Relaxed structures: CaRu2As2

Films of CaRu2As2 with (100) faces were cut to different thicknesses. Each has the bulk's composition, and bare surfaces. The in-plane lattice was held at the bulk's, and all atoms relaxed.

CaRu2As2 (I4/mmm), relaxed in r2SCAN (VASP):
{"group": "I4/mmm", "cell": {"a": 4.183, "c": 10.365}, "sites": [["As", "4e", 0, 0, 0.3663], ["Ca", "2a", 0, 0, 0], ["Ru", "4d", 0, 0.5, 0.25]]}

The (100) surface of CaRu2As2 (I4/mmm), 4.2 Å film, relaxed in r2SCAN (VASP):
10
Lattice="10.3649 0 0 0 4.1829 0 0 0 15.0823" pbc="T T F"
As 1.419 2.091 6.204
As 8.946 2.091 6.204
Ru 2.499 0 6.813
Ru 7.866 0 6.813
Ca 5.182 2.091 6.841
Ca 0 0 8.242
Ru 2.684 2.091 8.269
Ru 7.681 2.091 8.269
As 3.764 0 8.879
As 6.601 0 8.879

The (100) surface of CaRu2As2 (I4/mmm), 4.2 Å film, relaxed in PBEsol (Quantum ESPRESSO):
10
Lattice="10.2067 0 0 0 4.1693 0 0 0 15.0823" pbc="T T F"
As 1.368 2.085 6.177
As 8.839 2.085 6.177
Ru 2.46 0 6.831
Ru 7.746 0 6.831
Ca 5.103 2.085 6.824
Ca 0 0 8.258
Ru 2.643 2.085 8.251
Ru 7.564 2.085 8.251
As 3.736 0 8.906
As 6.471 0 8.906

The (100) surface of CaRu2As2 (I4/mmm), 6.2 Å film, relaxed in r2SCAN (VASP):
15
Lattice="10.3649 0 0 0 4.1829 0 0 0 17.1647" pbc="T T F"
As 1.461 2.091 6.406
As 8.904 2.091 6.406
Ca 5.182 2.091 6.514
Ru 2.535 0 6.631
Ru 7.83 0 6.631
Ca 0 0 8.582
As 3.813 0 8.582
As 6.552 0 8.582
Ru 2.574 2.091 8.582
Ru 7.791 2.091 8.582
Ru 2.535 0 10.534
Ru 7.83 0 10.534
Ca 5.182 2.091 10.65
As 1.461 2.091 10.758
As 8.904 2.091 10.758

The (100) surface of CaRu2As2 (I4/mmm), 6.2 Å film, relaxed in PBEsol (Quantum ESPRESSO):
15
Lattice="10.2067 0 0 0 4.1693 0 0 0 17.1647" pbc="T T F"
As 1.401 2.085 6.406
As 8.805 2.085 6.406
Ca 5.103 2.085 6.514
Ru 2.486 0 6.639
Ru 7.721 0 6.639
Ca 0 0 8.582
As 3.773 0 8.582
As 6.434 0 8.582
Ru 2.526 2.085 8.582
Ru 7.681 2.085 8.582
Ru 2.486 0 10.526
Ru 7.721 0 10.526
Ca 5.103 2.085 10.651
As 1.401 2.085 10.759
As 8.805 2.085 10.759

The (100) surface of CaRu2As2 (I4/mmm), 8.3 Å film, relaxed in r2SCAN (VASP):
20
Lattice="10.3649 0 0 0 4.1829 0 0 0 19.247" pbc="T T F"
As 1.427 2.091 6.395
As 8.938 2.091 6.395
Ru 2.55 0 6.618
Ru 7.815 0 6.618
Ca 5.182 2.091 6.562
Ca 0 0 8.391
As 3.801 0 8.608
As 6.564 0 8.608
Ru 2.572 2.091 8.567
Ru 7.793 2.091 8.567
As 1.381 2.091 10.639
As 8.984 2.091 10.639
Ru 2.61 0 10.68
Ru 7.755 0 10.68
Ca 5.182 2.091 10.856
Ru 2.633 2.091 12.629
Ru 7.732 2.091 12.629
Ca 0 0 12.685
As 3.755 0 12.852
As 6.61 0 12.852

The (100) surface of CaRu2As2 (I4/mmm), 8.3 Å film, relaxed in PBEsol (Quantum ESPRESSO):
20
Lattice="10.2067 0 0 0 4.1693 0 0 0 19.247" pbc="T T F"
As 1.385 2.085 6.39
As 8.821 2.085 6.39
Ru 2.508 0 6.631
Ru 7.699 0 6.631
Ca 5.103 2.085 6.55
Ca 0 0 8.403
As 3.765 0 8.615
As 6.442 0 8.615
Ru 2.534 2.085 8.566
Ru 7.672 2.085 8.566
As 1.339 2.085 10.632
As 8.868 2.085 10.632
Ru 2.569 0 10.681
Ru 7.638 0 10.681
Ca 5.103 2.085 10.844
Ru 2.596 2.085 12.616
Ru 7.611 2.085 12.616
Ca 0 0 12.697
As 3.718 0 12.857
As 6.489 0 12.857
